Crystal record: Sr2MgN6C6O6 (R-3)

Sr2MgN6C6O6 was modelled from Ba2MgN6C6O6 (R-3) by replacing Ba by Sr.

How was it computed?
Our DFT code relaxed the cell in HSE06, with our DFT code's soft PAW datasets, plane waves to 420 eV, Gaussian smearing of 0.02 eV, and energies, forces and stresses corrected to twice the k-points along each axis by r2SCAN's change. A copy was also relaxed with r2SCAN (our DFT code) and the machine-learned potential MACE-MPA-0.

Computing times, on virtual CPUs of a shared AMD EPYC server
Method | k-points | One run
HSE06 (our DFT code) | 3×3×3 | 59 s on 1 CPU
r2SCAN (our DFT code) | 4×4×4 | 34 s on 1 CPU
LAK (VASP) | 4×4×4 | not given
RS-DDH (VASP) | 2×2×2 | not given
HSE06+BSE (VASP) | 4×4×4 | not given
MACE-MPA-0 | n/a | under 1 s on 1 CPU
One run is the wall time to compute the 21-atom cell from scratch, at fixed geometry with those k-points, plus any analysis of its bands, orbitals and charges, which differs between methods. One run of RS-DDH (VASP) leaves out the run for its permittivity. Semilocal runs correct the energies, forces and stresses of HSE06 (our DFT code) for a coarse k-mesh, and a single run's time leaves them out. The time of a method with +BSE in its name includes its semilocal bands and screening, but not the run whose gap it borrows.

The formation energy's elemental references include diamond-cubic C. The HSE06 k-mesh is coarse, which can put its gap about 0.05 eV off.

Where are the atoms?
{"space_group": "R-3 (No. 148, hexagonal axes)", "abc_angstrom": [6.797, 6.797, 16.907], "angles": [90, 90, 120], "sites": [["C", "18f", 0.2152, 0.0552, 0.4127], ["N", "18f", 0.1102, 0.6099, 0.0791], ["O", "18f", 0.0127, 0.2432, 0.0813], ["Mg", "3a", 0, 0, 0], ["Sr", "6c", 0, 0, 0.2098]]}

Mg has 6 O at 2.12 Å; C has 2 N at 1.34 and 1 O at 1.29 Å.

What is known of its stability?
At 0 K, HSE06 finds no imaginary vibration at the zone centre.

What does the calculation predict?
Property | HSE06 | r2SCAN | MACE-MPA-0
Band gap (eV) | 5.80 | 4.80 | n/a
Formation energy (eV/atom) | −1.250 | −1.344 | −1.326
Volume per atom (Å³) | 10.74 | 10.61 | 11.02
Bulk modulus (GPa) | n/a | n/a | 72
Harmonic-mean hole mass (m_e) | n/a | 2.86 | n/a
Shear modulus (GPa) | n/a | n/a | 34

In HSE06 the gap is direct. TASK in the program GPAW has no result, as it didn't converge within the allowed steps. Excitons were added by the Bethe-Salpeter equation (HSE06+BSE, in VASP), on PBEsol bands moved rigidly to the gap of HSE06. In tests, such excitons' binding energies lay up to 35% above those of published calculations. The ions are held still. In a polar crystal their screening weakens the real binding, at times severalfold if it is well under 1 eV. The equation's k-mesh and limited bands can put its refractive index 5% off, or 10% near the absorption edge. HSE06's gap is often 1 to 3 eV too narrow in a wide-gap crystal, and about 1 eV in a thin film, which puts the excitons too low by as much, and an index up to 15% too high. In HSE06+BSE, the lowest direct exciton's binding energy is 1.60 eV, the lowest bright exciton's energy is 4.39 eV and the mean refractive index at 589 nm is 1.95. The binding energy counts from the smallest direct gap, and that exciton is dark or weak.